Monoclinic VNO2F6 from first principles

The starting structure is a calculated one from the Open Quantum Materials Database.

Method
r2SCAN+D3(BJ): meta-GGA DFT (VASP), gave the structure
HSE06+D3(BJ): hybrid DFT (VASP), at the r2SCAN+D3(BJ) geometry
rev-vdW-DF2: plane-wave DFT (VASP), relaxed for itself

Computing times, on virtual CPUs of a shared Intel Xeon server
Method | k-points | One run
r2SCAN+D3(BJ) (VASP) | 5×5×5 | not given
r2SCAN+D3(BJ) (GPAW) | 5×5×5 | 4 min on 8 CPUs
rev-vdW-DF2 (VASP) | 5×5×5 | not given
mBJ (VASP) | 5×5×5 | not given
DD-RSH-CAM (VASP) | 3×3×3 | not given
HSE06+D3(BJ) (VASP) | 3×3×3 | not given
One run is the wall time to compute the 10-atom cell from scratch, at fixed geometry with those k-points, plus any analysis of its bands, orbitals and charges, which differs between methods. One run of DD-RSH-CAM (VASP) leaves out the run for its permittivity.

Structure
{"space_group": "C2/m (No. 12)", "abc_angstrom": [8.696, 5.75, 4.866], "angles": [90, 90.69, 90], "sites": [["N", "2d", 0, 0.5, 0.5], ["O", "4i", 0.3871, 0, 0.3818], ["F", "4i", 0.1236, 0, 0.7119], ["F", "8j", 0.114, 0.2222, 0.1609], ["V", "2a", 0, 0, 0]]}

V has 6 F at 1.78 to 1.79 Å.

Stability
At 0 K, the machine-learned potential SevenNet-l3i5+D3(BJ) finds no imaginary vibration in a supercell of 80 atoms.

Properties
Property | Method and value
Band gap (eV) | r2SCAN+D3(BJ) gives 3.58, HSE06+D3(BJ) gives 5.05, rev-vdW-DF2 gives 3.12
Formation energy (eV/atom) | r2SCAN+D3(BJ) gives −1.985, rev-vdW-DF2 gives −1.933
Volume per atom (Å³) | r2SCAN+D3(BJ) gives 12.17, rev-vdW-DF2 gives 12.66

In r2SCAN+D3(BJ) the gap is nearly direct; the valence edge is mainly F p; the conduction edge is mainly V d. In GPAW, r2SCAN+D3(BJ) gives a volume per atom of 11.48 Å³. The hybrid DD-RSH-CAM in the program VASP disagrees on the band gap, giving 8.42 eV. The machine-learned potential SevenNet-l3i5+D3(BJ) disagrees on the volume per atom, giving 14.00 Å³.